Relaxed structures: Ga5As2Sb3

In Ga5As2Sb3, every Sb atom was replaced by P or Bi. Each began in the structure of Ga5As2Sb3, and the atoms and the lattice relaxed within its symmetry.

Ga5As2Sb3 (I-4m2), relaxed in r2SCAN (VASP):
{"group": "I-4m2", "cell": {"a": 4.212, "c": 29.672}, "sites": [["As", "4f", 0, 0.5, 0.5457], ["Ga", "2b", 0, 0, 0.5], ["Ga", "4e", 0, 0, 0.0915], ["Ga", "4e", 0, 0, 0.3028], ["Sb", "2d", 0, 0.5, 0.75], ["Sb", "4f", 0, 0.5, 0.1444]]}

Ga5As2P3 (I-4m2), relaxed in r2SCAN (VASP):
{"group": "I-4m2", "cell": {"a": 3.916, "c": 27.644}, "sites": [["As", "4f", 0, 0.5, 0.5521], ["Ga", "2b", 0, 0, 0.5], ["Ga", "4e", 0, 0, 0.1043], ["Ga", "4e", 0, 0, 0.2986], ["P", "2d", 0, 0.5, 0.75], ["P", "4f", 0, 0.5, 0.1528]]}

Ga5As2P3 (I-4m2), relaxed in PBEsol (VASP):
{"group": "I-4m2", "cell": {"a": 3.91, "c": 27.581}, "sites": [["As", "4f", 0, 0.5, 0.5522], ["Ga", "2b", 0, 0, 0.5], ["Ga", "4e", 0, 0, 0.1045], ["Ga", "4e", 0, 0, 0.2985], ["P", "2d", 0, 0.5, 0.75], ["P", "4f", 0, 0.5, 0.153]]}

Ga5As2Bi3 (I-4m2), relaxed in PBEsol (VASP):
{"group": "I-4m2", "cell": {"a": 4.283, "c": 30.369}, "sites": [["As", "4f", 0, 0.5, 0.0437], ["Bi", "2c", 0, 0.5, 0.25], ["Bi", "4f", 0, 0.5, 0.6418], ["Ga", "2a", 0, 0, 0], ["Ga", "4e", 0, 0, 0.1957], ["Ga", "4e", 0, 0, 0.4125]]}

Ga5As2Bi3 (I-4m2), held on the lattice of Ga5As2Sb3, relaxed in r2SCAN (VASP):
{"group": "I-4m2", "cell": {"a": 4.215, "c": 29.633}, "sites": [["As", "4f", 0, 0.5, 0.5437], ["Bi", "2d", 0, 0.5, 0.75], ["Bi", "4f", 0, 0.5, 0.1418], ["Ga", "2b", 0, 0, 0.5], ["Ga", "4e", 0, 0, 0.0876], ["Ga", "4e", 0, 0, 0.3042]]}

Ga5As2Bi3 (I-4m2), held on the lattice of Ga5As2Sb3, relaxed in PBEsol (VASP):
{"group": "I-4m2", "cell": {"a": 4.207, "c": 29.528}, "sites": [["As", "4f", 0, 0.5, 0.5436], ["Bi", "2d", 0, 0.5, 0.75], ["Bi", "4f", 0, 0.5, 0.1417], ["Ga", "2b", 0, 0, 0.5], ["Ga", "4e", 0, 0, 0.0873], ["Ga", "4e", 0, 0, 0.3043]]}
